Relaxed structures: FePd5

The outermost plane of Pd on both faces of a (010) film of FePd5 was replaced by Ni, Cu or Pt. The film has 12 atoms in its cell. They relaxed, at the in-plane lattice that an earlier step gave it.

A (010) film of FePd5, about 11 Å thick, spin-polarized, relaxed in PBEsol:
12
Lattice="3.8831 0 0 0 3.8291 0 0 0 22.4682" pbc="T T F"
Pd 0 0 6.545
Pd 1.942 1.915 6.538
Fe 0 1.915 8.339
Pd 1.942 0 8.376
Pd 0 0 10.225
Pd 1.942 1.915 10.253
Pd 1.942 0 12.215
Pd 0 1.915 12.243
Fe 0 0 14.13
Pd 1.942 1.915 14.092
Pd 1.942 0 15.93
Pd 0 1.915 15.923

A (010) film of FePd5, about 11 Å thick, spin-polarized, relaxed in r2SCAN:
12
Lattice="3.8831 0 0 0 3.8291 0 0 0 22.4682" pbc="T T F"
Pd 1.942 1.915 6.441
Pd 0 0 6.454
Pd 1.942 0 8.32
Fe 0 1.915 8.282
Pd 0 0 10.202
Pd 1.942 1.915 10.235
Pd 1.942 0 12.233
Pd 0 1.915 12.267
Pd 1.942 1.915 14.149
Fe 0 0 14.187
Pd 1.942 0 16.027
Pd 0 1.915 16.015

A (010) film of FePd5, about 11 Å thick, with Ni for the outermost Pd, spin-polarized, relaxed in PBEsol:
12
Lattice="3.8831 0 0 0 3.8291 0 0 0 22.3933" pbc="T T F"
Ni 0 0 6.78
Ni 1.942 1.915 6.769
Pd 1.942 0 8.322
Fe 0 1.915 8.279
Pd 0 0 10.192
Pd 1.942 1.915 10.212
Pd 1.942 0 12.181
Pd 0 1.915 12.201
Fe 0 0 14.115
Pd 1.942 1.915 14.071
Ni 1.942 0 15.624
Ni 0 1.915 15.614

A (010) film of FePd5, about 11 Å thick, with Ni for the outermost Pd, spin-polarized, relaxed in r2SCAN:
12
Lattice="3.8831 0 0 0 3.8291 0 0 0 22.3933" pbc="T T F"
Ni 0 0 6.699
Ni 1.942 1.915 6.685
Fe 0 1.915 8.231
Pd 1.942 0 8.265
Pd 0 0 10.168
Pd 1.942 1.915 10.191
Pd 1.942 0 12.203
Pd 0 1.915 12.225
Pd 1.942 1.915 14.128
Fe 0 0 14.162
Ni 1.942 0 15.708
Ni 0 1.915 15.695

A (010) film of FePd5, about 11 Å thick, with Cu for the outermost Pd, spin-polarized, relaxed in PBEsol:
12
Lattice="3.8831 0 0 0 3.8291 0 0 0 22.3933" pbc="T T F"
Cu 0 0 6.698
Cu 1.942 1.915 6.678
Pd 1.942 0 8.28
Fe 0 1.915 8.406
Pd 0 0 10.18
Pd 1.942 1.915 10.199
Pd 1.942 0 12.194
Pd 0 1.915 12.214
Fe 0 0 13.987
Pd 1.942 1.915 14.113
Cu 1.942 0 15.715
Cu 0 1.915 15.695

A (010) film of FePd5, about 11 Å thick, with Cu for the outermost Pd, spin-polarized, relaxed in r2SCAN:
12
Lattice="3.8831 0 0 0 3.8291 0 0 0 22.3933" pbc="T T F"
Cu 0 0 6.601
Cu 1.942 1.915 6.577
Pd 1.942 0 8.195
Fe 0 1.915 8.388
Pd 0 0 10.151
Pd 1.942 1.915 10.175
Pd 1.942 0 12.218
Pd 0 1.915 12.242
Fe 0 0 14.005
Pd 1.942 1.915 14.198
Cu 1.942 0 15.816
Cu 0 1.915 15.792

A (010) film of FePd5, about 11 Å thick, with Pt for the outermost Pd, spin-polarized, relaxed in PBEsol:
12
Lattice="3.8831 0 0 0 3.8291 0 0 0 22.3933" pbc="T T F"
Pt 0 0 6.493
Pt 1.942 1.915 6.489
Pd 1.942 0 8.346
Fe 0 1.915 8.262
Pd 0 0 10.191
Pd 1.942 1.915 10.22
Pd 1.942 0 12.173
Pd 0 1.915 12.202
Pd 1.942 1.915 14.047
Fe 0 0 14.131
Pt 1.942 0 15.904
Pt 0 1.915 15.901

A (010) film of FePd5, about 11 Å thick, with Pt for the outermost Pd, spin-polarized, relaxed in r2SCAN:
12
Lattice="3.8831 0 0 0 3.8291 0 0 0 22.3933" pbc="T T F"
Pt 0 0 6.409
Pt 1.942 1.915 6.399
Fe 0 1.915 8.193
Pd 1.942 0 8.299
Pd 0 0 10.17
Pd 1.942 1.915 10.203
Pd 1.942 0 12.19
Pd 0 1.915 12.223
Pd 1.942 1.915 14.095
Fe 0 0 14.2
Pt 1.942 0 15.994
Pt 0 1.915 15.985
